Tetragonal Ca4Sc2Mn2O11 from first principles

Ca4Sc2Mn2O11 was modelled from Ca4Al2Mn2O11 (P4/mmm) by replacing Al by Sc.

Method
We optimised the atoms and lattice with plane-wave PBE, keeping the symmetry. We then ran the hybrid HSEsol and r2SCAN on the result. For comparison we relaxed it with the machine-learned potential PET-OMat-S.

Computing times, on virtual CPUs of a shared Intel Xeon (Granite Rapids) server
Method | k-points | One run
PBE | 6×6×4 | 1.9 min on 2 CPUs
r2SCAN | 6×6×4 | 2 min on 4 CPUs
HSEsol | 3×3×2 | 3.1 min on 4 CPUs
PET-OMat-S | n/a | under 1 s on 1 CPU
One run is the wall time to compute the 19-atom cell from scratch, at fixed geometry with those k-points, plus any analysis of its bands, orbitals and charges, which differs between methods.

A machine-learned potential finds that this structure, once disturbed, distorts and gains at least 73 meV per atom. The formation energy's elemental references include antiferromagnetic fcc Mn. Bulk Ca4Sc2Mn2O11 was computed with parallel spins. At its relaxed geometry under PBE, one antiparallel start ends about 75 meV per magnetic atom lower, so the moment, gap and stability given are not the ground state's.

Structure
The crystal is tetragonal, P4/mmm (No. 123), with a = 5.533 Å, c = 7.571 Å. Its sites are O 1a (0, 0, 0), 1d (1/2, 1/2, 1/2), 1c (1/2, 1/2, 0), 8r (0.257, 0.257, 0.273); Sc 2g (0, 0, 0.249); Ca 2e (0, 1/2, 1/2), 2f (0, 1/2, 0); Mn 2h (1/2, 1/2, 0.262). Sc has 5 O at 1.89 to 2.02 Å; Mn has 6 O at 1.80 to 1.98 Å.

Stability
At 0 K, PET-OMat-S finds it unstable, with imaginary vibration at the zone centre (down to 232i cm⁻¹).

Properties
Property | Method and value
Band gap (eV) | PBE gives 0.48, HSEsol gives 1.81, r2SCAN gives 1.03
Formation energy (eV/atom) | PBE gives −2.599
Spin moment per atom (μB) | PBE gives 0.32, HSEsol gives 0.32, r2SCAN gives 0.32
Volume per atom (Å³) | PBE gives 12.20, PET-OMat-S gives 12.37
Bulk modulus (GPa) | PET-OMat-S gives 133